Relaxed structures: In5GaS8

In In5GaS8, every S atom was replaced by Se or Te. Each began in the structure of In5GaS8, and the atoms and the lattice relaxed within its symmetry.

In5GaSe8 (I-4), relaxed in PBEsol (VASP):
{"group": "I-4", "cell": {"a": 9.427, "c": 8.22}, "sites": [["Ga", "2d", 0, 0.5, 0.75], ["In", "2a", 0, 0, 0], ["In", "8g", 0.2206, 0.25, 0.38], ["Se", "8g", 0.0389, 0.2594, 0.6429], ["Se", "8g", 0.0415, 0.2556, 0.1165]]}

In5GaTe8 (I-4), relaxed in PBEsol (VASP):
{"group": "I-4", "cell": {"a": 10.011, "c": 8.859}, "sites": [["Ga", "2d", 0, 0.5, 0.75], ["In", "2a", 0, 0, 0], ["In", "8g", 0.2223, 0.2502, 0.3832], ["Te", "8g", 0.0405, 0.2517, 0.6444], ["Te", "8g", 0.0437, 0.2618, 0.1179]]}

In5GaSe8 (I-4), held on the lattice of In5GaS8, relaxed in r2SCAN (VASP):
{"group": "I-4", "cell": {"a": 9.113, "c": 7.904}, "sites": [["Ga", "2d", 0, 0.5, 0.75], ["In", "2a", 0, 0, 0], ["In", "8g", 0.2026, 0.2476, 0.3782], ["Se", "8g", 0.0424, 0.2777, 0.0989], ["Se", "8g", 0.0437, 0.2314, 0.6596]]}

In5GaSe8 (I-4), held on the lattice of In5GaS8, relaxed in PBEsol (VASP):
{"group": "I-4", "cell": {"a": 9.041, "c": 7.806}, "sites": [["Ga", "2d", 0, 0.5, 0.75], ["In", "2a", 0, 0, 0], ["In", "8g", 0.1947, 0.2473, 0.3753], ["Se", "8g", 0.0434, 0.2865, 0.0883], ["Se", "8g", 0.0463, 0.2222, 0.6661]]}
